Relaxed structures: Yb5Au3

One point defect at a time was put into Yb5Au3: Au-on-Yb antisite (4-fold site); Au interstitial. The perfect cell has 32 atoms. Its lattice was held, and the atoms relaxed.

Yb5Au3 (I4/mcm), relaxed in r2SCAN:
{"group": "I4/mcm", "cell": {"a": 7.675, "c": 14.075}, "sites": [["Au", "4a", 0, 0, 0.25], ["Au", "8h", 0.1321, 0.3679, 0], ["Yb", "4c", 0, 0, 0], ["Yb", "16l", 0.1674, 0.3326, 0.3544]]}

Yb5Au3 (I4/mcm), relaxed in PBEsol:
{"group": "I4/mcm", "cell": {"a": 7.601, "c": 13.879}, "sites": [["Au", "4a", 0, 0, 0.25], ["Au", "8h", 0.1318, 0.3682, 0], ["Yb", "4c", 0, 0, 0], ["Yb", "16l", 0.1673, 0.3327, 0.3541]]}

A neutral Au-on-Yb antisite (4-fold site) in Yb5Au3 (I4/mcm), 32-atom cell, relaxed in r2SCAN:
{"group": "C2/m", "cell": {"a": 10.854, "b": 14.075, "c": 10.854, "beta": 90.0}, "sites": [["Au", "2a", 0, 0, 0], ["Au", "4g", 0, 0.2696, 0], ["Au", "4h", 0, 0.2482, 0.5], ["Au", "4i", 0.1159, 0, 0.2525], ["Au", "4i", 0.1211, 0.5, 0.7512], ["Au", "4i", 0.2468, 0.5, 0.1199], ["Au", "4i", 0.2489, 0, 0.6177], ["Yb", "2b", 0, 0.5, 0], ["Yb", "2c", 0, 0, 0.5], ["Yb", "2d", 0, 0.5, 0.5], ["Yb", "8j", 0.0803, 0.1423, 0.7651], ["Yb", "8j", 0.0811, 0.356, 0.253], ["Yb", "8j", 0.2308, 0.1408, 0.0772], ["Yb", "8j", 0.2492, 0.1454, 0.4161]]}

A neutral Au-on-Yb antisite (4-fold site) in Yb5Au3 (I4/mcm), 32-atom cell, relaxed in PBEsol:
{"group": "C2/m", "cell": {"a": 10.75, "b": 13.879, "c": 10.75, "beta": 90.0}, "sites": [["Au", "2a", 0, 0, 0], ["Au", "4g", 0, 0.269, 0], ["Au", "4h", 0, 0.2477, 0.5], ["Au", "4i", 0.1155, 0, 0.2508], ["Au", "4i", 0.1217, 0.5, 0.7515], ["Au", "4i", 0.2484, 0, 0.6183], ["Au", "4i", 0.249, 0.5, 0.1194], ["Yb", "2b", 0, 0.5, 0], ["Yb", "2c", 0, 0, 0.5], ["Yb", "2d", 0, 0.5, 0.5], ["Yb", "8j", 0.0803, 0.1435, 0.7642], ["Yb", "8j", 0.0818, 0.3562, 0.2528], ["Yb", "8j", 0.2316, 0.1416, 0.0775], ["Yb", "8j", 0.2493, 0.1455, 0.4159]]}

A neutral Au interstitial in Yb5Au3 (I4/mcm), 32-atom cell, relaxed in r2SCAN:
33
Lattice="-3.8376 3.8376 7.0375 3.8376 -3.8376 7.0375 7.6751 7.6751 0" pbc="T T T"
Yb 7.554 7.631 0.58
Yb 5.032 6.206 2.038
Yb 2.647 1.322 2.084
Au -0.007 0.03 3.62
Au 3.931 3.783 3.623
Yb 2.508 -1.267 5.023
Yb 5.088 1.346 4.982
Yb 1.222 2.661 4.997
Yb 6.439 5.16 5.033
Yb 2.754 6.246 4.976
Yb 5.112 8.876 5.047
Au 6.778 2.824 6.922
Au 4.787 -1.062 7.043
Au 2.839 1.064 7.022
Au 2.804 8.656 6.99
Yb 0.037 0.03 7.124
Au 1.034 4.766 7.081
Au 8.741 4.905 7.149
Au 4.89 6.638 7.096
Yb 3.906 3.817 7.184
Au -1.03 2.753 7.28
Yb 5.57 1.055 8.805
Yb 2.434 6.483 9.023
Yb 6.478 5.087 9.102
Yb 2.621 -1.062 9.219
Yb 5.071 8.863 9.153
Yb 1.447 2.543 9.267
Au 7.562 7.635 10.35
Au 3.882 4.323 10.449
Au 3.962 1.57 10.947
Yb 5.269 6.523 12.044
Yb 1.844 0.754 12.341
Yb 3.853 3.637 13.47

A neutral Au interstitial in Yb5Au3 (I4/mcm), 32-atom cell, relaxed in PBEsol:
33
Lattice="-3.8007 3.8007 6.9397 3.8007 -3.8007 6.9397 7.6014 7.6014 0" pbc="T T T"
Yb 7.489 7.551 0.57
Yb 4.985 6.154 2.016
Yb 2.621 1.32 2.059
Au -0.008 0.026 3.575
Au 3.885 3.753 3.58
Yb 2.488 -1.264 4.94
Yb 5.037 1.322 4.905
Yb 1.208 2.618 4.923
Yb 2.733 6.214 4.898
Yb 6.381 5.114 4.957
Yb 5.071 8.798 4.976
Au 6.721 2.804 6.808
Au 4.732 -1.046 6.945
Au 2.817 1.052 6.925
Au 2.779 8.573 6.896
Yb 0.04 0.022 7.025
Au 1.005 4.724 6.956
Au 8.666 4.855 7.049
Au 4.836 6.582 7.001
Yb 3.861 3.787 7.053
Au -1.007 2.718 7.205
Yb 5.505 1.072 8.681
Yb 2.399 6.411 8.9
Yb 6.414 5.031 8.967
Yb 5 8.77 9.038
Yb 2.603 -1.051 9.103
Yb 1.452 2.521 9.146
Au 7.487 7.565 10.19
Au 3.854 4.262 10.296
Au 3.939 1.542 10.843
Yb 5.223 6.46 11.863
Yb 1.813 0.729 12.181
Yb 3.81 3.617 13.301
